Relaxed structures: Ag8In

Films of Ag8In with (001) faces were cut to different thicknesses. Each has the bulk's composition, and bare surfaces. The in-plane lattice was held at the bulk's, and all atoms relaxed.

The (001) surface of Ag8In (I4/mmm), 4.1 Å film, relaxed in r2SCAN:
18
Lattice="8.7524 0 0 0 8.7524 0 0 0 15.0677" pbc="T T F"
In 4.376 4.376 6.404
Ag 1.451 1.451 6.543
Ag 7.301 1.451 6.543
Ag 1.451 7.301 6.543
Ag 7.301 7.301 6.543
Ag 4.376 1.45 6.559
Ag 1.45 4.376 6.559
Ag 7.302 4.376 6.559
Ag 4.376 7.302 6.559
Ag 2.926 0 8.509
Ag 5.827 0 8.509
Ag 0 2.926 8.509
Ag 2.925 2.925 8.524
Ag 5.827 2.925 8.524
Ag 0 5.827 8.509
Ag 2.925 5.827 8.524
Ag 5.827 5.827 8.524
In 0 0 8.664

The (001) surface of Ag8In (I4/mmm), 4.1 Å film, relaxed in PBEsol:
18
Lattice="8.6342 0 0 0 8.6342 0 0 0 15.0677" pbc="T T F"
In 4.317 4.317 6.405
Ag 1.436 1.436 6.549
Ag 7.198 1.436 6.549
Ag 1.436 7.198 6.549
Ag 7.198 7.198 6.549
Ag 4.317 1.432 6.561
Ag 1.432 4.317 6.561
Ag 7.203 4.317 6.561
Ag 4.317 7.203 6.561
Ag 2.886 0 8.506
Ag 5.749 0 8.506
Ag 0 2.886 8.506
Ag 2.881 2.881 8.518
Ag 5.753 2.881 8.518
Ag 0 5.749 8.506
Ag 2.881 5.753 8.518
Ag 5.753 5.753 8.518
In 0 0 8.663

The (001) surface of Ag8In (I4/mmm), 6.2 Å film, relaxed in r2SCAN:
27
Lattice="8.7524 0 0 0 8.7524 0 0 0 17.1354" pbc="T T F"
In 4.376 4.376 6.375
Ag 1.471 1.471 6.542
Ag 7.282 1.471 6.542
Ag 1.471 7.282 6.542
Ag 7.282 7.282 6.542
Ag 4.376 1.449 6.553
Ag 1.449 4.376 6.553
Ag 7.303 4.376 6.553
Ag 4.376 7.303 6.553
In 0 0 8.568
Ag 2.94 0 8.568
Ag 5.812 0 8.568
Ag 0 2.94 8.568
Ag 2.925 2.925 8.568
Ag 5.827 2.925 8.568
Ag 0 5.812 8.568
Ag 2.925 5.827 8.568
Ag 5.827 5.827 8.568
Ag 4.376 1.449 10.582
Ag 1.471 1.471 10.593
Ag 7.282 1.471 10.593
Ag 1.449 4.376 10.582
Ag 7.303 4.376 10.582
Ag 1.471 7.282 10.593
Ag 4.376 7.303 10.582
Ag 7.282 7.282 10.593
In 4.376 4.376 10.76

The (001) surface of Ag8In (I4/mmm), 6.2 Å film, relaxed in PBEsol:
27
Lattice="8.6342 0 0 0 8.6342 0 0 0 17.1354" pbc="T T F"
In 4.317 4.317 6.389
Ag 1.448 1.448 6.551
Ag 4.317 1.432 6.568
Ag 7.187 1.448 6.551
Ag 1.432 4.317 6.568
Ag 7.202 4.317 6.568
Ag 1.448 7.187 6.551
Ag 4.317 7.202 6.568
Ag 7.187 7.187 6.551
In 0 0 8.568
Ag 2.899 0 8.568
Ag 5.735 0 8.568
Ag 0 2.899 8.568
Ag 2.881 2.881 8.568
Ag 5.753 2.881 8.568
Ag 0 5.735 8.568
Ag 2.881 5.753 8.568
Ag 5.753 5.753 8.568
Ag 1.448 1.448 10.584
Ag 4.317 1.432 10.568
Ag 7.187 1.448 10.584
Ag 1.432 4.317 10.568
Ag 7.202 4.317 10.568
Ag 1.448 7.187 10.584
Ag 4.317 7.202 10.568
Ag 7.187 7.187 10.584
In 4.317 4.317 10.746

The (001) surface of Ag8In (I4/mmm), 8.3 Å film, relaxed in r2SCAN:
36
Lattice="8.7524 0 0 0 8.7524 0 0 0 19.2031" pbc="T T F"
In 4.376 4.376 6.232
Ag 1.487 1.487 6.54
Ag 4.376 1.46 6.534
Ag 7.265 1.487 6.54
Ag 1.46 4.376 6.534
Ag 7.292 4.376 6.534
Ag 1.487 7.265 6.54
Ag 4.376 7.292 6.534
Ag 7.265 7.265 6.54
In 0 0 8.559
Ag 2.947 0 8.554
Ag 5.806 0 8.554
Ag 0 2.947 8.554
Ag 2.919 2.919 8.564
Ag 5.833 2.919 8.564
Ag 0 5.806 8.554
Ag 2.919 5.833 8.564
Ag 5.833 5.833 8.564
Ag 4.376 1.429 10.649
Ag 1.457 1.457 10.639
Ag 7.296 1.457 10.639
Ag 1.429 4.376 10.649
In 4.376 4.376 10.644
Ag 7.323 4.376 10.649
Ag 1.457 7.296 10.639
Ag 4.376 7.323 10.649
Ag 7.296 7.296 10.639
Ag 2.916 0 12.669
Ag 5.837 0 12.669
Ag 0 2.916 12.669
Ag 2.889 2.889 12.663
Ag 5.863 2.889 12.663
Ag 0 5.837 12.669
Ag 2.889 5.863 12.663
Ag 5.863 5.863 12.663
In 0 0 12.971

The (001) surface of Ag8In (I4/mmm), 8.3 Å film, relaxed in PBEsol:
36
Lattice="8.6342 0 0 0 8.6342 0 0 0 19.2031" pbc="T T F"
In 4.317 4.317 6.327
Ag 4.317 1.437 6.566
Ag 1.463 1.463 6.56
Ag 7.171 1.463 6.56
Ag 1.437 4.317 6.566
Ag 7.197 4.317 6.566
Ag 1.463 7.171 6.56
Ag 4.317 7.197 6.566
Ag 7.171 7.171 6.56
In 0 0 8.565
Ag 2.902 0 8.567
Ag 5.733 0 8.567
Ag 0 2.902 8.567
Ag 2.875 2.875 8.575
Ag 5.76 2.875 8.575
Ag 0 5.733 8.567
Ag 2.875 5.76 8.575
Ag 5.76 5.76 8.575
Ag 1.442 1.442 10.628
Ag 4.317 1.416 10.636
Ag 7.192 1.442 10.628
Ag 1.416 4.317 10.636
In 4.317 4.317 10.638
Ag 7.219 4.317 10.636
Ag 1.442 7.192 10.628
Ag 4.317 7.219 10.636
Ag 7.192 7.192 10.628
Ag 2.88 0 12.638
Ag 5.754 0 12.638
Ag 0 2.88 12.638
Ag 2.854 2.854 12.643
Ag 5.78 2.854 12.643
Ag 0 5.754 12.638
Ag 2.854 5.78 12.643
Ag 5.78 5.78 12.643
In 0 0 12.876
